Relaxed structures: In2Te

Films of In2Te were cut with (001), (100) or (110) faces. Each has the bulk's composition, and bare surfaces. The in-plane lattice was held at the bulk's, and all atoms relaxed.

In2Te (C2/m), relaxed in PBEsol:
{"group": "C2/m", "cell": {"a": 13.111, "b": 4.367, "c": 6.502, "beta": 108.17}, "sites": [["In", "4i", 0.0509, 0, 0.2534], ["In", "4i", 0.2352, 0.5, 0.2903], ["Te", "4i", 0.1164, 0.5, 0.796]]}

The (001) surface of In2Te (C2/m), 12.4 Å film, relaxed in PBEsol:
12
Lattice="4.3675 0 0 -2.1837 6.5554 0 0 0 22.7658" pbc="T T F"
Te 0 5.578 6.354
In 0 1.277 6.704
In 2.184 3.606 6.965
In 0 5.562 9.466
Te 0 1.251 9.734
In 2.184 3.343 9.944
In 2.184 3.469 12.822
Te 0 5.56 13.032
In 0 1.249 13.3
In 2.184 3.205 15.801
In 0 5.534 16.062
Te 0 1.233 16.411

The (100) surface of In2Te (C2/m), 12.5 Å film, relaxed in PBEsol:
12
Lattice="6.5027 0 0 0 4.3675 0 0 0 24.1866" pbc="T T F"
In 5.596 2.184 6.523
Te 1.293 0 7.267
In 4.157 0 8.718
In 0.461 2.184 9.294
Te 2.991 2.184 10.751
In 6.155 0 11.415
In 2.454 0 12.772
Te 5.617 2.184 13.436
In 1.644 2.184 14.892
In 4.451 0 15.468
Te 0.813 0 16.919
In 3.013 2.184 17.664

The (110) surface of In2Te (C2/m), 8.2 Å film, relaxed in PBEsol:
12
Lattice="6.5027 0.0004 0 -2.0454 6.5998 0 0 0 20.2844" pbc="T T F"
Te 3.938 0.675 6.09
In 1.937 4.605 7.427
In -0.115 0.971 7.537
In 2.642 1.717 8.422
In 4.54 4.99 9.272
Te 0.842 5.613 10.122
Te 5.356 2.201 10.162
In 1.657 2.823 11.013
In 3.555 6.097 11.862
In 1.855 0.242 12.747
In 4.261 3.208 12.857
Te 4.305 0.539 14.194
